Crystal record: AgCuAl2 (Pmm2)

The starting structure is that of AgAl (P-6m2), with half of the Ag replaced by Cu in one ordered arrangement.

We optimised the atoms and lattice with plane-wave PBE in GPAW, keeping the symmetry. For comparison we relaxed it with the machine-learned potential SevenNet-l3i5.

Computing times, on virtual CPUs of a shared server
Method | k-points | One run
PBE (GPAW) | 14×9×8 | 1.7 min on 2 CPUs
r2SCAN (VASP) | 14×9×8 | not given
SevenNet-l3i5 | n/a | under 1 s on 1 CPU
One run is the wall time to compute the 4-atom cell from scratch, at fixed geometry with those k-points, plus any analysis of its bands, orbitals and charges, which differs between methods.

The plasma energy is the unscreened one, from the bands' slopes on the Fermi surface, which was sampled on a fine grid of its own, and not on the k-mesh. It is not the plasmon's energy, which is shifted by transitions between bands. Among metals that have been measured, Drude fits to optical data mostly come within 10% of such values for simple and noble metals. They are up to about 40% lower for transition metals and their compounds, and lower still for strongly correlated ones. The mean over directions is a root mean square. The product ρλ of resistivity and mean free path follows from the Fermi surface alone, which was sampled on a fine grid of its own, and not on the k-mesh. It assumes one mean free path λ for all electrons, and gives neither ρ nor λ by itself. The smaller it is, the less resistivity a thin film's or wire's surfaces add. As a guide to real films it is rough: among metals that have been measured, fits to resistivity against thickness match it for some, and are larger for most, at times tenfold. The mean over directions is a harmonic one.

Formation energy (eV/atom): PBE gives −0.068, SevenNet-l3i5 gives −0.101
Volume per atom (Å³): PBE gives 15.41, SevenNet-l3i5 gives 15.24
Drude plasma energy (mean over directions), in eV: PBE gives 6.33
Resistivity times mean free path, ρλ (mean over directions), in 10⁻¹⁶ Ω m²: PBE gives 12.7

It has no band gap in PBE. The force field EAM has no result, as it relaxes the crystal to another structure.

At 0 K, SevenNet-l3i5 finds no imaginary vibration in a supercell of 64 atoms.

{"space_group": "Pmm2 (No. 25)", "abc_angstrom": [2.901, 4.247, 5.003], "angles": [90, 90, 90], "sites": [["Al", "1d", 0.5, 0.5, 0.0138], ["Al", "1b", 0, 0.5, 0.488], ["Cu", "1c", 0.5, 0, 0.3349], ["Ag", "1a", 0, 0, 0.8301]]}